Computed properties of ScTiZr6Cu4 (I4mm)

This crystal was modelled from ScZr3Cu2 (P4mm) by replacing 50% of the Sc by Ti in an ordered pattern.

r2SCAN: meta-GGA DFT, gave the structure
HSE06: hybrid DFT, relaxed for itself
PBEsol: plane-wave DFT, relaxed for itself
PET-MAD-S 1.6: machine-learned potential, relaxed for itself

Computing times, on virtual CPUs of a shared AMD EPYC server
Method | k-points | One run
r2SCAN | 7×7×7 | 2.7 min on 1 CPU
PBEsol | 7×7×7 | 1.8 min on 1 CPU
r2SCAN+D3(BJ) | 7×7×7 | 1.9 min on 1 CPU
HSE06 | 7×7×7 | 2.8 min on 16 CPUs
PET-MAD-S 1.6 | n/a | under 1 s on 1 CPU
One run is the wall time to compute the 12-atom cell from scratch, at fixed geometry with those k-points, plus any analysis of its bands, orbitals and charges, which differs between methods.

HSE06 tends to make a metal's bands too wide and its moments too large, so a GGA is often nearer to measurement. The density of states is a broadened average over interpolated bands, and can be 20% or more from the value at the Fermi level itself.

Property | r2SCAN | HSE06 | PBEsol | PET-MAD-S 1.6
Formation energy (eV/atom) | −0.124 | −0.114 | −0.128 | −0.117
Volume per atom (Å³) | 18.72 | 18.93 | 18.14 | 18.72
Bulk modulus (GPa) | n/a | n/a | 114 | 93
Density of states within 0.4 eV of E_F (states/eV per atom) | 0.69 | 0.46 | 0.74 | n/a
Shear modulus (GPa) | n/a | n/a | 49 | 36
Debye temperature from elasticity (K) | n/a | n/a | 339 | 294

It has no band gap in r2SCAN. It has none in HSE06 either.

At 0 K, r2SCAN finds no imaginary vibration at the zone centre.

The crystal is tetragonal (I4mm). Its primitive cell in POSCAR format:
ScTiZr6Cu4
1.0
-3.17 3.17 0
-3.17 -3.17 0
3.17 0 11.1771
Ti Sc Cu Zr
1 1 4 6
Direct
0.9984 0.9984 0.9967
0.5018 0.5018 0.0037
0.3294 0.3294 0.6588
0.8282 0.8282 0.6563
0.0697 0.5697 0.1394
0.5697 0.0697 0.1394
0.1517 0.1517 0.3034
0.6531 0.6531 0.3062
0.2498 0.7498 0.4996
0.7498 0.2498 0.4996
0.4078 0.9078 0.8157
0.9078 0.4078 0.8157